ZnPbAs2 (R3m)

ZnPbAs2 was derived from ZnSnAs2 (R3m) by replacing Sn by Pb.

How was it computed?
We optimised the atoms and lattice with plane-wave r2SCAN in our DFT code, keeping the symmetry. For comparison we relaxed it with PBEsol (our DFT code).

Computing times, on virtual CPUs of a shared AMD EPYC server
Method | k-points | One run
r2SCAN (our DFT code) | 10×10×10 | 1.6 min on 1 CPU
PBEsol (our DFT code) | 10×10×10 | 49 s on 1 CPU
v2-sregTM (VASP) | 10×10×10 | not given
r2SCAN+rVV10 (VASP) | 10×10×10 | not given
HSE06 (our DFT code) | 8×8×8 | 2.2 min on 6 CPUs
One run is the wall time to compute the 4-atom cell from scratch, at fixed geometry with those k-points, plus any analysis of its bands, orbitals and charges, which differs between methods.

For the thermal conductivity, force constants were fitted to randomly displaced supercells, with k-meshes of their own, for the phonons' Boltzmann equation with three-phonon, four-phonon and isotope scattering. The crystal is perfect, ordered and at its 0 K volume, and conduction and scattering by electrons are left out. With r2SCAN or PBEsol, half of about 90 measured crystals came within a fifth and nine in ten within a factor of 2, not counting the softest and most anharmonic, for which no value is given. Where a gap was too narrow for Born charges, long-range dipole forces are left out, which in tests changed a value by up to about 10%. A learned potential lacks long-range dipole forces, and is typically 10 to 25% from DFT.

Where are the atoms?
data_ZnPbAs2
_symmetry_space_group_name_H-M 'R3m'
_symmetry_Int_Tables_number 160
_cell_length_a 4.216
_cell_length_b 4.216
_cell_length_c 20.724
_cell_angle_alpha 90
_cell_angle_beta 90
_cell_angle_gamma 120
loop_
_atom_site_label
_atom_site_fract_x
_atom_site_fract_y
_atom_site_fract_z
Zn1 0 0 0.999
As1 0 0 0.3524
As2 0 0 0.8757
Pb1 0 0 0.4819

What does the calculation predict?
Property | r2SCAN | PBEsol
Formation energy (eV/atom) | −0.101 | 0.034
Volume per atom (Å³) | 26.58 | 26.14
Mean lattice thermal conductivity at 300 K (W/(m K)) | 11.7 | 8.9
Bulk modulus (GPa) | n/a | 53

It has no band gap in r2SCAN, and the states at the Fermi level are mainly As p. It has none in HSE06 either.

What is known of its stability?
At 0 K, r2SCAN finds no imaginary vibration at the zone centre.